Tetragonal Pb2Hg3S5 from first principles

Pb2Hg3S5 was derived from Pb2Cd3Te5 (I-4m2; itself made from CdTe by substitution) by replacing Cd by Hg, then replacing Te by S.

Method
PBEsol: plane-wave DFT (Quantum ESPRESSO), gave the structure
PET-MAD-S 1.6: machine-learned potential, relaxed for itself

Computing times, on virtual CPUs of a shared server
Method | k-points | One run
PBEsol (Quantum ESPRESSO) | 6×6×6 | 2 min on 8 CPUs
PET-MAD-S 1.6 | n/a | under 1 s on 1 CPU
One run is the wall time to compute the 10-atom cell from scratch, at fixed geometry with those k-points, plus any analysis of its bands, orbitals and charges, which differs between methods.

A machine-learned potential finds that this structure, once disturbed, distorts and gains at least 16 meV per atom. Spin-orbit coupling is left out of the properties listed below, though the crystal holds Hg and Pb. The formation energy's elemental references include the S8 molecule.

Structure
The crystal is tetragonal (I-4m2). Its primitive cell in POSCAR format:
Pb2Hg3S5
1.0
0 -4.273 0
-4.273 0 0
2.1365 -2.1365 -15.7474
Hg S Pb
3 5 2
Direct
0 0 0
0.4106 0.5894 0.1788
0.5894 0.4106 0.8212
0.3659 0.1341 0.2683
0.75 0.75 0.5
0.1341 0.3659 0.7317
0.5447 0.9553 0.9107
0.9553 0.5447 0.0893
0.8082 0.1918 0.3835
0.1918 0.8082 0.6165

Hg has 4 S at 2.56 Å; Pb has 4 S at 2.80 to 2.82 Å.

Properties
Property | PBEsol | PET-MAD-S 1.6
Band gap (eV) | 0.54 | n/a
Formation energy (eV/atom) | −0.214 | −0.302
Volume per atom (Å³) | 28.75 | 29.54

In PBEsol the gap is direct; the valence edge is mainly S p; the conduction edge is mainly S p and Hg s.

Stability
At 0 K, PET-MAD-S 1.6 finds it unstable, with imaginary vibration at the zone centre (down to 48i cm⁻¹).